Relaxed structures: SrFe2As2

Films of SrFe2As2 with (101) faces were cut to different thicknesses. Each has the bulk's composition, and bare surfaces. The in-plane lattice was held at the bulk's, and all atoms relaxed.

SrFe2As2 (I4/mmm), relaxed in PBE (GPAW) (doubtful):
{"group": "I4/mmm", "cell": {"a": 3.972, "c": 11.669}, "sites": [["As", "4e", 0, 0, 0.3534], ["Fe", "4d", 0, 0.5, 0.25], ["Sr", "2a", 0, 0, 0]]}

The (101) surface of SrFe2As2 (I4/mmm), 3.8 Å film, relaxed in PBE (GPAW) (doubtful):
5
Lattice="6.4754 0.0063 0 -1.2218 3.7792 0 0 0 15.6494" pbc="T T F"
As 1.289 2.504 6.106
Fe 1.906 0.616 7.294
Sr 4.028 3.389 7.825
Fe 0.896 2.377 8.356
As 1.513 0.489 9.544

The (101) surface of SrFe2As2 (I4/mmm), 7.5 Å film, relaxed in PBE (GPAW) (doubtful):
10
Lattice="6.4754 0.0063 0 -1.2218 3.7792 0 0 0 19.4043" pbc="T T F"
As 0.552 2.266 6.82
Sr 3.657 3.269 7.44
Fe 1.651 0.534 7.758
Fe 1.061 2.43 9.238
As 5.334 1.725 9.63
As 2.717 0.878 9.774
Fe 0.515 0.166 10.166
Fe -0.075 2.063 11.646
Sr 3.172 3.113 11.964
As 1.023 0.331 12.584

The (101) surface of SrFe2As2 (I4/mmm), 11.3 Å film, relaxed in PBE (GPAW) (doubtful):
15
Lattice="6.4754 0.0063 0 -1.2218 3.7792 0 0 0 23.1592" pbc="T T F"
As 0.349 2.2 6.451
Fe 1.873 0.605 7.056
Sr 4.046 3.395 7.66
Fe 0.786 2.341 8.759
As 2.523 0.816 9.212
As 5.564 1.799 10.239
Fe 0.784 0.253 10.645
Sr 2.802 2.993 11.58
Fe -0.434 1.947 12.514
As 1.261 0.408 12.92
As 4.302 1.391 13.947
Fe 4.818 3.645 14.401
Sr 1.557 2.59 15.499
Fe 4.953 1.601 16.104
As 0 0 16.708
